Relaxed structures: Mg3Cd3Se4Te2

One point defect at a time was put into Mg3Cd3Se4Te2: Mg-on-Se antisite (site 2 of 4); Cd-on-Te antisite (next to 4 Cd). The perfect cell has 48 atoms. Its lattice was held, and the atoms relaxed.

A neutral Mg-on-Se antisite (site 2 of 4) in Mg3Cd3Se4Te2 (P3m1), 48-atom cell, spin-polarized, relaxed in r2SCAN (doubtful):
{"group": "P3m1", "cell": {"a": 8.763, "c": 21.473}, "sites": [["Cd", "1a", 0, 0, 0.3856], ["Cd", "1a", 0, 0, 0.8287], ["Cd", "1b", "1/3", "2/3", 0.0193], ["Cd", "3d", 0.0001, 0.5001, 0.8278], ["Cd", "3d", 0.0135, 0.5067, 0.3203], ["Cd", "3d", 0.3343, 0.1672, 0.0139], ["Mg", "1a", 0, 0, 0.5319], ["Mg", "1b", "1/3", "2/3", 0.4852], ["Mg", "1c", "2/3", "1/3", 0.1715], ["Mg", "1c", "2/3", "1/3", 0.6639], ["Mg", "3d", 0.1633, 0.3265, 0.1764], ["Mg", "3d", 0.1672, 0.3344, 0.6662], ["Mg", "3d", 0.354, 0.177, 0.4683], ["Se", "1b", "1/3", "2/3", 0.1433], ["Se", "1c", "2/3", "1/3", 0.2909], ["Se", "1c", "2/3", "1/3", 0.7831], ["Se", "3d", 0.0084, 0.5042, 0.4479], ["Se", "3d", 0.1534, 0.3068, 0.297], ["Se", "3d", 0.166, 0.332, 0.7849], ["Se", "3d", 0.3331, 0.1665, 0.1372], ["Te", "1a", 0, 0, 0.9596], ["Te", "1b", "1/3", "2/3", 0.616], ["Te", "3d", 0.0033, 0.5017, 0.9597], ["Te", "3d", 0.3287, 0.1644, 0.6072]]}

A neutral Mg-on-Se antisite (site 2 of 4) in Mg3Cd3Se4Te2 (P3m1), 48-atom cell, spin-polarized, relaxed in PBEsol:
{"group": "P3m1", "cell": {"a": 8.717, "c": 21.313}, "sites": [["Cd", "1a", 0, 0, 0.3816], ["Cd", "1a", 0, 0, 0.8293], ["Cd", "1b", "1/3", "2/3", 0.0197], ["Cd", "3d", 0.0016, 0.5008, 0.8285], ["Cd", "3d", 0.0132, 0.5066, 0.3208], ["Cd", "3d", 0.3347, 0.1673, 0.0133], ["Mg", "1a", 0, 0, 0.5349], ["Mg", "1b", "1/3", "2/3", 0.4861], ["Mg", "1c", "2/3", "1/3", 0.1713], ["Mg", "1c", "2/3", "1/3", 0.6669], ["Mg", "3d", 0.1632, 0.3264, 0.1759], ["Mg", "3d", 0.1658, 0.3315, 0.6661], ["Mg", "3d", 0.3478, 0.1739, 0.465], ["Se", "1b", "1/3", "2/3", 0.1435], ["Se", "1c", "2/3", "1/3", 0.2917], ["Se", "1c", "2/3", "1/3", 0.7867], ["Se", "3d", 0.0091, 0.5046, 0.4476], ["Se", "3d", 0.1532, 0.3063, 0.2977], ["Se", "3d", 0.1658, 0.3316, 0.7861], ["Se", "3d", 0.3332, 0.1666, 0.1366], ["Te", "1a", 0, 0, 0.9601], ["Te", "1b", "1/3", "2/3", 0.617], ["Te", "3d", 0.0043, 0.5022, 0.9603], ["Te", "3d", 0.3324, 0.1662, 0.6056]]}

A neutral Cd-on-Te antisite (next to 4 Cd) in Mg3Cd3Se4Te2 (P3m1), 48-atom cell, relaxed in r2SCAN:
{"group": "P3m1", "cell": {"a": 8.763, "c": 21.473}, "sites": [["Cd", "1a", 0, 0, 0.3318], ["Cd", "1a", 0, 0, 0.8205], ["Cd", "1a", 0, 0, 0.9452], ["Cd", "1b", "1/3", "2/3", 0.0126], ["Cd", "3d", 0.0012, 0.5006, 0.8282], ["Cd", "3d", 0.3199, 0.16, 0.0172], ["Cd", "3d", 0.5003, 0.0007, 0.3317], ["Mg", "1b", "1/3", "2/3", 0.4861], ["Mg", "1c", "2/3", "1/3", 0.1723], ["Mg", "1c", "2/3", "1/3", 0.6692], ["Mg", "3d", 0.1676, 0.3353, 0.1724], ["Mg", "3d", 0.1687, 0.3374, 0.6662], ["Mg", "3d", 0.3335, 0.1667, 0.4891], ["Se", "1a", 0, 0, 0.4555], ["Se", "1b", "1/3", "2/3", 0.1368], ["Se", "1c", "2/3", "1/3", 0.2916], ["Se", "1c", "2/3", "1/3", 0.7892], ["Se", "3d", 0.1669, 0.3337, 0.2918], ["Se", "3d", 0.1706, 0.3411, 0.7853], ["Se", "3d", 0.3328, 0.1664, 0.1402], ["Se", "3d", 0.5005, 0.0011, 0.455], ["Te", "1b", "1/3", "2/3", 0.6148], ["Te", "3d", 0.3341, 0.167, 0.6191], ["Te", "3d", 0.5027, 0.0054, 0.9619]]}

A neutral Cd-on-Te antisite (next to 4 Cd) in Mg3Cd3Se4Te2 (P3m1), 48-atom cell, relaxed in PBEsol:
{"group": "P3m1", "cell": {"a": 8.717, "c": 21.313}, "sites": [["Cd", "1a", 0, 0, 0.3312], ["Cd", "1a", 0, 0, 0.8193], ["Cd", "1a", 0, 0, 0.946], ["Cd", "1b", "1/3", "2/3", 0.0126], ["Cd", "3d", 0.3217, 0.1608, 0.0158], ["Cd", "3d", 0.5002, 0.0003, 0.8297], ["Cd", "3d", 0.5004, 0.0008, 0.3311], ["Mg", "1b", "1/3", "2/3", 0.4856], ["Mg", "1c", "2/3", "1/3", 0.1711], ["Mg", "1c", "2/3", "1/3", 0.6698], ["Mg", "3d", 0.1675, 0.335, 0.1715], ["Mg", "3d", 0.1686, 0.3372, 0.6676], ["Mg", "3d", 0.3333, 0.1666, 0.4886], ["Se", "1a", 0, 0, 0.4549], ["Se", "1b", "1/3", "2/3", 0.1363], ["Se", "1c", "2/3", "1/3", 0.2914], ["Se", "1c", "2/3", "1/3", 0.7905], ["Se", "3d", 0.1668, 0.3337, 0.2918], ["Se", "3d", 0.1704, 0.3408, 0.7879], ["Se", "3d", 0.3324, 0.1662, 0.1387], ["Se", "3d", 0.5006, 0.0011, 0.4545], ["Te", "1b", "1/3", "2/3", 0.6153], ["Te", "3d", 0.3336, 0.1668, 0.6193], ["Te", "3d", 0.5023, 0.0046, 0.9623]]}
